Magnetic moments of Bi3FeO6 (P31c)

The starting structure is that of Bi2O3 (P31c), with the Bi on one of its sites replaced by Fe.

VASP relaxed the atoms and the lattice in PBE+U, with PBE PAW potentials (O, Fe_pv, Bi), a 520 eV cutoff, Gaussian smearing of 0.05 eV, U = 5.3 eV on Fe d and 4×4×4 k-points along the computed cell's own vectors. r2SCAN was run once at that geometry, with no U, from the same starting spins. The spins are collinear and spin–orbit coupling is left out, so no moment has an orbital part. An atom's moment is the part within a sphere round it, so the atoms' moments needn't add up to the cell's. In a test, such moments on V to Ni lay typically 0.2 to 0.4 μB from measured ordered moments. In a test, a search of spin orders like the one below ended with antiparallel spins for three in four known antiferromagnets, and with parallel ones for seven in eight ferromagnets.

Computing times, on virtual CPUs of a shared server
Method | k-points | Work | Runs | Total CPU time
PBE+U (VASP) | 4×4×4 | 1 cell of 20 atoms, relaxed | 5 | 64 min
r2SCAN (VASP) | 4×4×4 | 1 cell of 20 atoms, fixed geometry | 1 | 40 min
A total includes any relaxation, mostly from another method's geometry, and further runs for band edges, spin states, other properties or references, whose cells and meshes can differ.

A machine-learned potential finds that the relaxed structure, once disturbed, distorts and gains about 108 meV per atom or more. The PBE+U formation energy is against the pure elements, each relaxed by the same method but with no U on Fe. It includes the fitted corrections of Wang et al. (2021) that the Materials Project uses: −0.687 eV for each O and −2.256 eV for each Fe. In a test on known compounds, such values lay typically 0.05 eV per atom from measured enthalpies, and over 0.18 in one case of ten. It doesn't show whether the crystal is stable against other compounds.

Property | Method and value
Net spin moment of the 20-atom cell | PBE+U gives 0.00 μB, r2SCAN gives 0.00 μB
Formation energy | PBE+U gives −1.456 eV/atom
Volume | PBE+U gives 15.91 Å³ per atom

In PBE+U the state given has antiparallel spins that cancel, and a gap at the computed k-points. Its spins started with sizes of 5 μB on Fe. The crystal was first relaxed from a start with parallel spins, and one other pattern of signs was then tried at that geometry. That lay 5 meV per atom of Fe below the first state, so it was relaxed in its turn and is the one given. The first had parallel spins, with a net moment of 10.00 μB for this cell. So small a difference leaves the true order open. The relaxation kept the symmetry of the atoms and their starting spins. Any distortions of under 0.02 Å were then averaged out.

The crystal is trigonal (P31c). Its 20-atom cell in fractional coordinates:
a, b, c = 7.725, 7.725, 6.159 Å; α, β, γ = 90°, 90°, 120°
O 0.4993 0.5819 0.4477
O 0.4181 0.9174 0.4477
O 0.0826 0.5007 0.4477
O 0.5007 0.0826 0.9477
O 0.5819 0.4993 0.9477
O 0.9174 0.4181 0.9477
O 0.2583 0.1409 0.6294
O 0.8591 0.1174 0.6294
O 0.8826 0.7417 0.6294
O 0.7417 0.8826 0.1294
O 0.1409 0.2583 0.1294
O 0.1174 0.8591 0.1294
Fe 0.6667 0.3333 0.8243
Fe 0.3333 0.6667 0.3243
Bi 0.6552 0.799 0.7571
Bi 0.201 0.8562 0.7571
Bi 0.1438 0.3448 0.7571
Bi 0.3448 0.1438 0.2571
Bi 0.799 0.6552 0.2571
Bi 0.8562 0.201 0.2571

Spin moments in μB, in the same order of atoms:
PBE+U: −0.16 −0.16 −0.16 0.16 0.16 0.16 0.02 0.02 0.02 −0.02 −0.02 −0.02 4.13 −4.13 0.01 0.01 0.01 −0.01 −0.01 −0.01
r2SCAN: −0.21 −0.21 −0.21 0.21 0.21 0.21 0.02 0.02 0.02 −0.02 −0.02 −0.02 3.91 −3.91 0.01 0.01 0.01 −0.01 −0.01 −0.01